Relaxed structures: In5Ga2As3Sb4

In In5Ga2As3Sb4, one Ga atom in 6 (next to 1 As and 3 Sb) was replaced by Zn or Ge. All runs used one cell of 42 atoms, in which the atoms and the lattice relaxed.

Zn substituting for Ga (next to 1 As and 3 Sb) in In5Ga2As3Sb4 (Cm), 1 in 6, relaxed in r2SCAN:
42
Lattice="0.0007 -7.6201 0.0016 -6.6091 -3.8094 0.0005 -0.0013 2.5454 -25.3868" pbc="T T T"
In -4.422 -5.064 -25.059
In -0.001 -5.092 -25.058
In -2.189 -1.254 -25.06
As -4.406 -7.615 -24.231
As -2.204 -3.805 -24.232
As -0.001 0.004 -24.24
Zn -0.002 0.014 -21.791
Ga -4.407 -7.606 -21.746
Ga -2.205 -3.797 -21.747
Sb -2.185 -6.352 -20.96
Sb -4.426 -2.542 -20.96
Sb -0.001 -2.51 -20.96
In -2.218 -6.337 -18.158
In -0.001 -2.553 -18.158
In -4.392 -2.527 -18.159
Sb -6.609 -8.904 -17.025
Sb -4.417 -5.075 -17.026
Sb -2.192 -1.265 -17.027
Ga -4.408 -5.078 -14.371
Ga 0 -5.081 -14.371
Ga -2.202 -1.268 -14.372
As -4.406 -7.618 -13.706
As -2.203 -3.809 -13.706
As 0 0.002 -13.701
In -4.405 -7.62 -11.056
In -2.204 -3.81 -11.057
In 0 0.001 -11.053
As -2.203 -6.35 -10.197
As -4.406 -2.54 -10.198
As 0 -2.541 -10.202
In -2.203 -6.347 -7.571
In -4.406 -2.537 -7.572
In 0 -2.538 -7.577
Sb -4.408 -5.08 -6.455
Sb 0 -5.078 -6.454
Sb -2.201 -1.27 -6.456
In -4.411 -5.081 -3.642
In 0 -5.073 -3.641
In -2.198 -1.272 -3.642
Sb -4.399 -7.624 -2.534
Sb -2.209 -3.814 -2.534
Sb 0 0.007 -2.534

Zn substituting for Ga (next to 1 As and 3 Sb) in In5Ga2As3Sb4 (Cm), 1 in 6, relaxed in PBEsol:
42
Lattice="0.0007 -7.5797 -0.0085 -6.5696 -3.7892 -0.0046 -0.0014 2.4982 -25.3187" pbc="T T T"
In -4.396 -5.075 -25.002
In 0 -5.103 -24.998
In -2.175 -1.286 -24.998
As -4.379 -7.613 -24.177
As -2.191 -3.823 -24.173
As -0.001 -0.036 -24.162
Ga -4.38 -7.599 -21.702
Ga -2.192 -3.81 -21.697
Zn -0.001 -0.019 -21.731
Sb -2.166 -6.355 -20.919
Sb -4.405 -2.565 -20.915
Sb -0.001 -2.524 -20.917
In -2.209 -6.321 -18.13
In -0.001 -2.562 -18.127
In -4.362 -2.531 -18.126
Sb -4.394 -5.065 -16.987
Sb 0 -5.089 -16.988
Sb -2.176 -1.276 -16.982
Ga -4.382 -5.063 -14.338
Ga 0 -5.066 -14.338
Ga -2.189 -1.273 -14.333
As -4.38 -7.591 -13.684
As -2.191 -3.802 -13.68
As -0.001 -0.011 -13.668
In -4.379 -7.593 -11.042
In -2.191 -3.804 -11.038
In -0.001 -0.012 -11.028
As -2.191 -6.331 -10.18
As -4.379 -2.541 -10.176
As 0 -2.543 -10.181
In -2.191 -6.321 -7.564
In -4.38 -2.531 -7.56
In -0.001 -2.533 -7.567
Sb -4.383 -5.063 -6.44
Sb 0 -5.061 -6.44
Sb -2.187 -1.273 -6.436
In -4.386 -5.058 -3.641
In 0 -5.049 -3.64
In -2.183 -1.268 -3.636
Sb -4.372 -7.589 -2.529
Sb -2.197 -3.799 -2.525
Sb 0 0.002 -2.518

Ge substituting for Ga (next to 1 As and 3 Sb) in In5Ga2As3Sb4 (Cm), 1 in 6, relaxed in r2SCAN:
42
Lattice="0 -7.6827 -0.0014 -6.6575 -3.8413 -0.0007 0 2.5562 -25.2579" pbc="T T T"
In -4.431 -5.132 -24.991
In 0 -5.12 -24.989
In -2.227 -1.291 -24.99
As -4.439 -7.689 -24.181
As -2.219 -3.847 -24.18
As 0 -0.008 -24.142
Ga -4.439 -7.686 -21.737
Ga -2.219 -3.845 -21.736
Ge 0 -0.005 -21.663
Sb -2.257 -6.387 -20.834
Sb 0 -2.608 -20.832
Sb -4.401 -2.545 -20.833
In -2.214 -6.406 -17.989
In -4.443 -2.564 -17.988
In 0 -2.554 -17.987
Sb -4.434 -5.124 -16.939
Sb 0 -5.119 -16.94
Sb -2.223 -1.283 -16.939
Ga -4.436 -5.123 -14.263
Ga 0 -5.119 -14.263
Ga -2.221 -1.281 -14.262
As -4.439 -7.683 -13.627
As -2.218 -3.842 -13.626
As 0 0 -13.631
In -4.439 -7.684 -10.964
In -2.218 -3.843 -10.963
In 0 -0.003 -10.966
As -2.219 -6.405 -10.145
As -4.438 -2.563 -10.144
As 0 -2.563 -10.137
In -2.219 -6.404 -7.511
In -4.439 -2.563 -7.511
In 0 -2.562 -7.502
Sb -4.435 -5.123 -6.44
Sb 0 -5.127 -6.44
Sb -2.222 -1.281 -6.44
In -4.431 -5.12 -3.631
In 0 -5.133 -3.63
In -2.227 -1.278 -3.63
Sb -4.448 -7.68 -2.558
Sb -2.21 -3.839 -2.557
Sb 0 -0.014 -2.556

Ge substituting for Ga (next to 1 As and 3 Sb) in In5Ga2As3Sb4 (Cm), 1 in 6, relaxed in PBEsol:
42
Lattice="0.0001 -7.6342 -0.0023 -6.6315 -3.817 -0.0012 -0.0001 2.5371 -25.1574" pbc="T T T"
In -4.414 -5.099 -24.89
In 0 -5.093 -24.887
In -2.216 -1.281 -24.889
As -4.421 -7.642 -24.089
As -2.21 -3.825 -24.087
As 0 -0.013 -24.047
Ga -4.422 -7.637 -21.647
Ga -2.209 -3.82 -21.646
Ge 0 -0.006 -21.566
Sb -2.252 -6.348 -20.745
Sb 0 -2.598 -20.743
Sb -4.378 -2.531 -20.744
In -2.206 -6.363 -17.92
In -4.426 -2.546 -17.919
In 0 -2.534 -17.917
Sb -4.417 -5.092 -16.868
Sb 0 -5.086 -16.87
Sb -2.215 -1.275 -16.867
Ga -4.419 -5.092 -14.202
Ga 0 -5.087 -14.203
Ga -2.213 -1.274 -14.2
As -4.423 -7.638 -13.578
As -2.209 -3.821 -13.577
As 0 -0.002 -13.584
In -4.423 -7.639 -10.926
In -2.21 -3.822 -10.924
In 0 -0.006 -10.929
As -2.211 -6.371 -10.111
As -4.421 -2.553 -10.109
As 0 -2.553 -10.105
In -2.211 -6.364 -7.49
In -4.421 -2.547 -7.489
In 0 -2.547 -7.482
Sb -4.419 -5.097 -6.413
Sb 0 -5.101 -6.413
Sb -2.213 -1.28 -6.412
In -4.416 -5.086 -3.619
In 0 -5.095 -3.619
In -2.215 -1.269 -3.618
Sb -4.428 -7.634 -2.547
Sb -2.203 -3.817 -2.546
Sb 0 -0.012 -2.542
